Crystal record: SrCaZr2O6 (I-42m)

SrCaZr2O6 was built from SrCaRu2O6 (I-42m; itself made from SrRuO3 by substitution) by replacing Ru by Zr.

We optimised the atoms and lattice with plane-wave PBEsol, keeping the symmetry. We then ran r2SCAN on the result. For comparison we relaxed it with the machine-learned potential MACE-MPA-0.

Computing times, on virtual CPUs of a shared Intel Xeon (Granite Rapids) server
Method | k-points | One run
PBEsol | 8×8×8 | 32 s on 1 CPU
r2SCAN | 8×8×8 | 74 s on 1 CPU
MACE-MPA-0 | n/a | under 1 s on 1 CPU
One run is the wall time to compute the 10-atom cell from scratch, at fixed geometry with those k-points, plus any analysis of its bands, orbitals and charges, which differs between methods.

A machine-learned potential finds that this structure, once disturbed, distorts and gains at least 18 meV per atom.

Property | PBEsol | MACE-MPA-0 | r2SCAN
Band gap (eV) | 3.78 | n/a | 4.38
Formation energy (eV/atom) | −3.342 | −3.370 | n/a
Volume per atom (Å³) | 13.31 | 14.02 | n/a
Harmonic-mean electron mass (m_e) | 0.908 | n/a | 0.903
Harmonic-mean hole mass (m_e) | 0.95 | n/a | 1.00

In PBEsol the gap is direct; the valence edge is mainly O p; the conduction edge is mainly Zr d.

At 0 K, MACE-MPA-0 finds it unstable, with imaginary vibration at the zone centre (down to 135i cm⁻¹).

data_SrCaZr2O6
_symmetry_space_group_name_H-M 'I-42m'
_symmetry_Int_Tables_number 121
_cell_length_a 5.671
_cell_length_b 5.671
_cell_length_c 8.278
_cell_angle_alpha 90
_cell_angle_beta 90
_cell_angle_gamma 90
loop_
_atom_site_label
_atom_site_fract_x
_atom_site_fract_y
_atom_site_fract_z
O1 0.1797 0.1797 0.237
O2 0 0.5 0
Ca1 0 0 0
Sr1 0 0 0.5
Zr1 0 0.5 0.25

Ca has 8 O at 2.43 to 2.84 Å.